Relaxed structures: La2Rh

In La2Rh, every Rh atom was replaced by Cu or Au. Each began in the structure of La2Rh, and the atoms and the lattice relaxed within its symmetry.

La2Rh (R-3m), relaxed in vdW-DF3-opt2 (Quantum ESPRESSO):
{"group": "R-3m", "cell": {"a": 4.267, "c": 17.457}, "sites": [["La", "6c", 0, 0, 0.249], ["Rh", "3a", 0, 0, 0]]}

La2Cu (R-3m), unstable to distortion according to a learned potential, relaxed in PBEsol (our DFT code):
{"group": "R-3m", "cell": {"a": 4.412, "c": 14.532}, "sites": [["Cu", "3a", 0, 0, 0], ["La", "6c", 0, 0, 0.2334]]}

La2Au (R-3m), unstable to distortion according to a learned potential, relaxed in PBEsol (our DFT code):
{"group": "R-3m", "cell": {"a": 4.635, "c": 14.903}, "sites": [["Au", "3a", 0, 0, 0], ["La", "6c", 0, 0, 0.2385]]}

La2Au (R-3m), unstable to distortion according to a learned potential, relaxed in vdW-DF3-opt2 (Quantum ESPRESSO):
{"group": "R-3m", "cell": {"a": 4.704, "c": 15.09}, "sites": [["Au", "3a", 0, 0, 0], ["La", "6c", 0, 0, 0.2411]]}

La2Au (R-3m), held on the lattice of La2Rh, relaxed in r2SCAN (our DFT code):
{"group": "R-3m", "cell": {"a": 4.252, "c": 18.46}, "sites": [["Au", "3a", 0, 0, 0], ["La", "6c", 0, 0, 0.2396]]}

La2Au (R-3m), held on the lattice of La2Rh, relaxed in PBEsol (our DFT code) (doubtful: it relaxed to a cell whose proportions differ from the given one's by over 8%):
{"group": "R-3m", "cell": {"a": 4.246, "c": 16.93}, "sites": [["Au", "3a", 0, 0, 0], ["La", "6c", 0, 0, 0.235]]}

La2Au (R-3m), held on the lattice of La2Rh, relaxed in vdW-DF3-opt2 (Quantum ESPRESSO):
{"group": "R-3m", "cell": {"a": 4.267, "c": 17.459}, "sites": [["Au", "3a", 0, 0, 0], ["La", "6c", 0, 0, 0.237]]}
